Relaxed structures: La2Mn3Ir3Ge4

The amount of In in La2Mn3Ir3Ge4 was varied, by putting it in place of one Ge atom in cells of 36 and 12 atoms. In each cell the atoms and the lattice relaxed.

In substituting for Ge in La2Mn3Ir3Ge4 (P2/m), 25% In, spin-polarized, relaxed in PBEsol:
12
Lattice="0.0135 -5.5032 0.0086 -0.002 2.6601 4.8176 -7.9326 0.0191 -0.0075" pbc="T T T"
La -5.853 0.029 0.024
Ge -1.956 -2.792 1.6
In -5.98 -2.727 1.665
Mn -3.863 -1.407 2.424
Mn -0.113 -1.371 2.418
Ir -3.899 1.302 2.387
Mn -0.073 1.288 2.437
Ge -5.958 -0.052 3.194
Ge -1.986 -0.049 3.2
La -1.988 -2.842 4.814
Ir -3.912 -0.109 4.794
Ir -0.063 -0.078 4.776
